Relaxed structures: InAlPAs

One point defect at a time was put into InAlPAs: As vacancy; In vacancy; As-on-In antisite. The perfect cell has 28 atoms. Its lattice was held, and the atoms relaxed.

A neutral As vacancy in InAlPAs (R3m), 28-atom cell, relaxed in PBE (VASP):
{"group": "R3", "cell": {"a": 10.896, "c": 20.339}, "sites": [["Al", "3a", 0, 0, 0.3323], ["Al", "9b", 0.0452, 0.8061, 0.0223], ["Al", "9b", 0.1468, 0.4301, 0.3582], ["As", "9b", 0.061, 0.8062, 0.1441], ["As", "9b", 0.1482, 0.4148, 0.4797], ["In", "3a", 0, 0, 0.8616], ["In", "9b", 0.0348, 0.8497, 0.5273], ["In", "9b", 0.1474, 0.4216, 0.8565], ["P", "3a", 0, 0, 0.9895], ["P", "9b", 0.0491, 0.8136, 0.6555], ["P", "9b", 0.1423, 0.4277, 0.9868]]}

A neutral In vacancy in InAlPAs (R3m), 28-atom cell, spin-polarized, relaxed in PBE (VASP):
{"group": "R3", "cell": {"a": 10.896, "c": 20.339}, "sites": [["Al", "3a", 0, 0, 0.4964], ["Al", "9b", 0.0476, 0.8107, 0.1634], ["Al", "9b", 0.1462, 0.4333, 0.499], ["As", "3a", 0, 0, 0.6191], ["As", "9b", 0.0551, 0.8129, 0.2862], ["As", "9b", 0.183, 0.4834, 0.6211], ["In", "9b", 0.067, 0.8129, 0.667], ["In", "9b", 0.1378, 0.4132, 0.0029], ["P", "3a", 0, 0, 0.1341], ["P", "9b", 0.0485, 0.8086, 0.7949], ["P", "9b", 0.1399, 0.4274, 0.1311]]}
